Magnetic moments of Cs2Co3HfF12 (R-3m)

The starting structure is that of Cs2Cu3ZrF12 (R-3m), with Cu replaced by Co, and Zr replaced by Hf.

VASP relaxed the atoms and the lattice in PBE+U, with PBE PAW potentials (F, Co, Cs_sv, Hf_pv), a 520 eV cutoff, Gaussian smearing of 0.05 eV, U = 3.32 eV on Co d and 4×4×4 k-points along the computed cell's own vectors. r2SCAN was run once at that geometry, with no U, from the same starting spins. The spins are collinear and spin–orbit coupling is left out, so no moment has an orbital part. An atom's moment is the part within a sphere round it, so the atoms' moments needn't add up to the cell's. In a test, such moments on V to Ni lay typically 0.2 to 0.4 μB from measured ordered moments. In a test, a search of spin orders like the one below ended with antiparallel spins for three in four known antiferromagnets, and with parallel ones for seven in eight ferromagnets.

Computing times, on virtual CPUs of a shared Intel Xeon server
Method | k-points | Work | Runs | Total CPU time
PBE+U (VASP) | 4×4×4 | 1 cell of 18 atoms, relaxed | 5 | 16 h
r2SCAN (VASP) | 4×4×4 | 1 cell of 18 atoms, fixed geometry | 1 | 15 h
A total includes any relaxation, mostly from another method's geometry, and further runs for band edges, spin states, other properties or references, whose cells and meshes can differ.

The PBE+U formation energy is against the pure elements, each relaxed by the same method but with no U on Co. It includes the fitted corrections of Wang et al. (2021) that the Materials Project uses: −0.462 eV for each F and −1.638 eV for each Co. In a test on known compounds, such values lay typically 0.05 eV per atom from measured enthalpies, and over 0.18 in one case of ten. It doesn't show whether the crystal is stable against other compounds.

The crystal is trigonal (R-3m). Its 18-atom cell in fractional coordinates:
a, b, c = 7.824, 7.824, 7.824 Å; α, β, γ = 57.37°, 57.37°, 57.37°
F 0.4297 0.4297 0.8132
F 0.8132 0.4297 0.4297
F 0.4297 0.8132 0.4297
F 0.5703 0.1868 0.5703
F 0.5703 0.5703 0.1868
F 0.1868 0.5703 0.5703
F 0.5769 0.1851 0.1851
F 0.1851 0.1851 0.5769
F 0.1851 0.5769 0.1851
F 0.8149 0.4231 0.8149
F 0.4231 0.8149 0.8149
F 0.8149 0.8149 0.4231
Co 0 0.5 0.5
Co 0.5 0 0.5
Co 0.5 0.5 0
Cs 0.8973 0.8973 0.8973
Cs 0.1027 0.1027 0.1027
Hf 0.5 0.5 0.5

Spin moments in μB, in the same order of atoms:
PBE+U: −0.02 0.02 0.02 0.02 −0.02 0.02 0.00 0.06 0.00 0.00 0.00 0.06 2.79 2.79 −2.78 0.00 0.00 0.00
r2SCAN: −0.02 0.02 0.02 0.02 −0.02 0.02 0.00 0.07 0.00 0.00 0.00 0.07 2.76 2.76 −2.74 0.00 0.00 0.00

Net spin moment of the 18-atom cell: PBE+U gives 3.00 μB, r2SCAN gives 3.00 μB
Formation energy: PBE+U gives −3.054 eV/atom
Volume: PBE+U gives 17.68 Å³ per atom

In PBE+U the state given has antiparallel spins that don't cancel, and a gap at the computed k-points. Its spins started with sizes of 4 μB on Co. The crystal was first relaxed from a start with parallel spins, and one other pattern of signs was then tried at that geometry. That lay 9 meV per atom of Co below the first state, so it was relaxed in its turn and is the one given. The first had parallel spins, with a net moment of 9.00 μB for this cell. So small a difference leaves the true order open. The relaxation kept the symmetry of the atoms and their starting spins. Any distortions of under 0.02 Å were then averaged out.